Relaxed structures: Ag2Al3

A uniaxial stress strained Ag2Al3 along [0001]. Positive strain is tensile. The atoms and the rest of the lattice relaxed, so that the only stress is the imposed one.

Ag2Al3 (P-3m1), -1.5% uniaxial strain along [0001], relaxed in r2SCAN (our DFT code):
{"group": "P-3m1", "cell": {"a": 4.366, "c": 5.292}, "sites": [["Ag", "2d", "1/3", "2/3", 0.1703], ["Al", "1a", 0, 0, 0], ["Al", "2d", "1/3", "2/3", 0.6495]]}

Ag2Al3 (P-3m1), -1.5% uniaxial strain along [0001], relaxed in PBE (VASP):
{"group": "P-3m1", "cell": {"a": 4.411, "c": 5.366}, "sites": [["Ag", "2d", "1/3", "2/3", 0.1697], ["Al", "1a", 0, 0, 0], ["Al", "2d", "1/3", "2/3", 0.6481]]}

Ag2Al3 (P-3m1), -3% uniaxial strain along [0001], relaxed in r2SCAN (our DFT code):
{"group": "P-3m1", "cell": {"a": 4.381, "c": 5.211}, "sites": [["Ag", "2d", "1/3", "2/3", 0.1676], ["Al", "1a", 0, 0, 0], ["Al", "2d", "1/3", "2/3", 0.6491]]}

Ag2Al3 (P-3m1), -3% uniaxial strain along [0001], relaxed in PBE (VASP):
{"group": "P-3m1", "cell": {"a": 4.426, "c": 5.284}, "sites": [["Ag", "2d", "1/3", "2/3", 0.1668], ["Al", "1a", 0, 0, 0], ["Al", "2d", "1/3", "2/3", 0.6477]]}

Ag2Al3 (P-3m1), -4.5% uniaxial strain along [0001], relaxed in r2SCAN (our DFT code):
{"group": "P-3m1", "cell": {"a": 4.396, "c": 5.131}, "sites": [["Ag", "2d", "1/3", "2/3", 0.165], ["Al", "1a", 0, 0, 0], ["Al", "2d", "1/3", "2/3", 0.6486]]}

Ag2Al3 (P-3m1), -4.5% uniaxial strain along [0001], relaxed in PBE (VASP):
{"group": "P-3m1", "cell": {"a": 4.444, "c": 5.202}, "sites": [["Ag", "2d", "1/3", "2/3", 0.1637], ["Al", "1a", 0, 0, 0], ["Al", "2d", "1/3", "2/3", 0.647]]}

Ag2Al3 (P-3m1), -4.5% uniaxial strain along [0001], other dimensions held, relaxed in r2SCAN (our DFT code):
{"group": "P-3m1", "cell": {"a": 4.352, "c": 5.131}, "sites": [["Ag", "2d", "1/3", "2/3", 0.1664], ["Al", "1a", 0, 0, 0], ["Al", "2d", "1/3", "2/3", 0.6489]]}

Ag2Al3 (P-3m1), -4.5% uniaxial strain along [0001], other dimensions held, relaxed in PBE (VASP):
{"group": "P-3m1", "cell": {"a": 4.395, "c": 5.202}, "sites": [["Ag", "2d", "1/3", "2/3", 0.1656], ["Al", "1a", 0, 0, 0], ["Al", "2d", "1/3", "2/3", 0.6477]]}
